Relaxed structures: Cu2GaAlO4

One point defect at a time was put into Cu2GaAlO4: O vacancy (next to 3 Al and 1 Cu); Cu vacancy; Ga vacancy. The perfect cell has 32 atoms. Its lattice was held, and the atoms relaxed.

A neutral O vacancy (next to 3 Al and 1 Cu) in Cu2GaAlO4 (P-3m1), 32-atom cell, relaxed in PBEsol (VASP):
{"group": "P3m1", "cell": {"a": 5.823, "c": 11.368}, "sites": [["Al", "1a", 0, 0, 0.9965], ["Al", "3d", 0.5016, 0.0032, 0.9966], ["Cu", "1b", "1/3", "2/3", 0.7873], ["Cu", "1c", "2/3", "1/3", 0.2472], ["Cu", "3d", 0.17, 0.34, 0.2442], ["Cu", "3d", 0.3307, 0.1653, 0.7526], ["Ga", "1a", 0, 0, 0.4968], ["Ga", "3d", 0.0034, 0.5017, 0.5028], ["O", "1b", "1/3", "2/3", 0.5978], ["O", "1c", "2/3", "1/3", 0.0825], ["O", "1c", "2/3", "1/3", 0.4102], ["O", "3d", 0.1675, 0.335, 0.4075], ["O", "3d", 0.1703, 0.3406, 0.0785], ["O", "3d", 0.331, 0.1655, 0.5907], ["O", "3d", 0.3331, 0.1666, 0.9155]]}

A neutral Cu vacancy in Cu2GaAlO4 (P-3m1), 32-atom cell, relaxed in PBEsol (VASP):
{"group": "P3m1", "cell": {"a": 5.823, "c": 11.368}, "sites": [["Al", "1a", 0, 0, 0.0004], ["Al", "3d", 0.0067, 0.5033, 0.997], ["Cu", "1c", "2/3", "1/3", 0.2466], ["Cu", "3d", 0.1631, 0.3263, 0.2463], ["Cu", "3d", 0.3298, 0.1649, 0.7536], ["Ga", "1a", 0, 0, 0.4991], ["Ga", "3d", 0.0054, 0.5027, 0.503], ["O", "1b", "1/3", "2/3", 0.5877], ["O", "1b", "1/3", "2/3", 0.9209], ["O", "1c", "2/3", "1/3", 0.0827], ["O", "1c", "2/3", "1/3", 0.4103], ["O", "3d", 0.1641, 0.3282, 0.0851], ["O", "3d", 0.1647, 0.3295, 0.407], ["O", "3d", 0.3315, 0.1658, 0.5923], ["O", "3d", 0.3319, 0.166, 0.9152]]}

A neutral Ga vacancy in Cu2GaAlO4 (P-3m1), 32-atom cell, spin-polarized, relaxed in PBEsol (VASP):
{"group": "P-3m1", "cell": {"a": 5.823, "c": 11.368}, "sites": [["Al", "1a", 0, 0, 0], ["Al", "3e", 0, 0.5, 0], ["Cu", "2d", "1/3", "2/3", 0.7533], ["Cu", "6i", 0.1791, 0.3582, 0.2487], ["Ga", "3f", 0, 0.5, 0.5], ["O", "2d", "1/3", "2/3", 0.594], ["O", "2d", "1/3", "2/3", 0.9165], ["O", "6i", 0.1667, 0.3333, 0.0842], ["O", "6i", 0.1764, 0.3528, 0.4046]]}
